Crystal record: SmCoNi3C (P6/mmm)

The starting structure is that of YNi4B (P6/mmm), with Y replaced by Sm, the Ni on one of its sites replaced by Co, and B replaced by C.

VASP relaxed the atoms and the lattice in PBE, with PBE PAW potentials (C, Co, Ni_pv, Sm_3), a 520 eV cutoff, Gaussian smearing of 0.1 eV and 6×6×2 k-points along the computed cell's own vectors. The spins are collinear and spin–orbit coupling is left out, so no moment has an orbital part. An atom's moment is the part within a sphere round it, so the atoms' moments needn't add up to the cell's. In a test, such moments on V to Ni lay typically 0.2 to 0.4 μB from measured ordered moments. In a test, a search of spin orders like the one below ended with antiparallel spins for three in four known antiferromagnets, and with parallel ones for seven in eight ferromagnets.

Computing times, on virtual CPUs of a shared server
Method | k-points | Work | Runs | Total CPU time
PBE (VASP) | 6×6×2 | 1 cell of 24 atoms, relaxed | 10 | 6 h
A total includes any relaxation, mostly from another method's geometry, and further runs for band edges, spin states, other properties or references, whose cells and meshes can differ.

A machine-learned potential finds that the relaxed structure, once disturbed, distorts and gains about 6 meV per atom or more. The 4f electrons of Sm are frozen in the core, as in Sm³⁺, so no computed moment includes theirs. By Hund's rules the free ion has 0.71 μB, from spin and orbit together, and a crystal's field can lower that. The PBE formation energy is against the pure elements, each relaxed by the same method, and has no fitted corrections. In a test on known compounds, such values lay typically 0.05 eV per atom from measured enthalpies, and over 0.18 in one case of ten. It doesn't show whether the crystal is stable against other compounds.

The crystal is hexagonal (P6/mmm). Its 24-atom cell in JSON:
{"lattice_angstrom": [[5.0574, 0.0, 0.0], [-2.5287, 4.3798, 0.0], [0.0, 0.0, 13.5952]], "species": ["C", "C", "C", "C", "Co", "Co", "Co", "Co", "Ni", "Ni", "Ni", "Ni", "Ni", "Ni", "Ni", "Ni", "Ni", "Ni", "Ni", "Ni", "Sm", "Sm", "Sm", "Sm"], "fractional": [[0.6667, 0.3333, 0.25], [0.3333, 0.6667, 0.25], [0.6667, 0.3333, 0.75], [0.3333, 0.6667, 0.75], [0.3333, 0.6667, 0.0], [0.6667, 0.3333, 0.0], [0.3333, 0.6667, 0.5], [0.6667, 0.3333, 0.5], [0.5, 0.0, 0.1526], [0.5, 0.5, 0.1526], [0.0, 0.5, 0.1526], [0.5, 0.0, 0.3474], [0.5, 0.5, 0.3474], [0.0, 0.5, 0.3474], [0.5, 0.0, 0.6526], [0.5, 0.5, 0.6526], [0.0, 0.5, 0.6526], [0.5, 0.0, 0.8474], [0.5, 0.5, 0.8474], [0.0, 0.5, 0.8474], [0.0, 0.0, 0.25], [0.0, 0.0, 0.0], [0.0, 0.0, 0.75], [0.0, 0.0, 0.5]]}

Spin moments in μB, without the 4f electrons of Sm, in the same order of atoms:
PBE: 0.00 0.00 0.00 0.00 1.46 1.46 −1.46 −1.46 0.08 0.08 0.08 −0.08 −0.08 −0.08 −0.08 −0.08 −0.08 0.08 0.08 0.08 0.00 −0.11 0.00 0.11

Property | Method and value
Net spin moment of the 24-atom cell, without the 4f electrons of Sm | PBE gives 0.00 μB
Formation energy | PBE gives −0.136 eV/atom
Volume | PBE gives 12.55 Å³ per atom

In PBE the state given has antiparallel spins that cancel, and no gap or one of under 0.1 eV. Its spins started with sizes of 2.5 μB on Co. The cell was doubled to hold this order. The crystal was first relaxed from a start with parallel spins, and two other patterns of signs were then tried at that geometry. The lower lay 5 meV per atom of Co below the first state, so it was relaxed in its turn and is the one given. The first had parallel spins, with a net moment of 6.78 μB for this cell. So small a difference leaves the true order open. The relaxation kept the symmetry of the atoms and their starting spins. Any distortions of under 0.02 Å were then averaged out.